Computed properties of Cs2TlScCl6 (P4/mmm)

This crystal was built from Cs2TlInCl6 (P4/mmm; itself made from CsPbI3 by substitution) by replacing In by Sc.

How was it computed?
The geometry is from r2SCAN (VASP, 450 eV cutoff) under symmetry constraints. Values from PBEsol (VASP) and the machine-learned potential PET-OMAD-S follow a separate relaxation.

Computing times, on virtual CPUs of a shared Intel Xeon server
Method | k-points | One run
r2SCAN (VASP) | 6×6×3 | 4.7 min on 2 CPUs
PBEsol (VASP) | 6×6×3 | 3.3 min on 1 CPU
LAK (VASP) | 6×6×3 | 8.1 min on 2 CPUs
PET-OMAD-S | n/a | under 1 s on 1 CPU
One run is the wall time to compute the 10-atom cell from scratch, at fixed geometry with those k-points, plus any analysis of its bands, orbitals and charges, which differs between methods.

A machine-learned potential finds that this structure, once disturbed, distorts and gains at least 94 meV per atom. The density of states is a broadened average over interpolated bands, and can be 20% or more from the value at the Fermi level itself.

Where are the atoms?
The crystal is tetragonal (P4/mmm). Its primitive cell in JSON:
{"lattice_angstrom": [[5.5058, 0.0, 0.0], [0.0, 5.5058, 0.0], [0.0, 0.0, 11.1004]], "species": ["Cl", "Cl", "Cl", "Cl", "Cl", "Cl", "Sc", "Cs", "Cs", "Tl"], "fractional": [[0.0, 0.5, 0.0], [0.5, 0.0, 0.0], [0.0, 0.0, 0.2153], [0.0, 0.5, 0.5], [0.5, 0.0, 0.5], [0.0, 0.0, 0.7847], [0.0, 0.0, 0.0], [0.5, 0.5, 0.2817], [0.5, 0.5, 0.7183], [0.0, 0.0, 0.5]]}

What is known of its stability?
At 0 K, PET-OMAD-S finds it unstable, with imaginary vibration at the zone centre (down to 139i cm⁻¹).

What does the calculation predict?
Method | Formation energy (eV/atom) | Volume per atom (Å³) | Density of states at E_F (states/eV per atom)
r2SCAN | −2.001 | 33.65 | 0.17
PBEsol | −1.773 | 32.39 | 0.16
PET-OMAD-S | −1.776 | 32.22 | n/a

It has no band gap in r2SCAN, and the states at the Fermi level are mainly Sc d.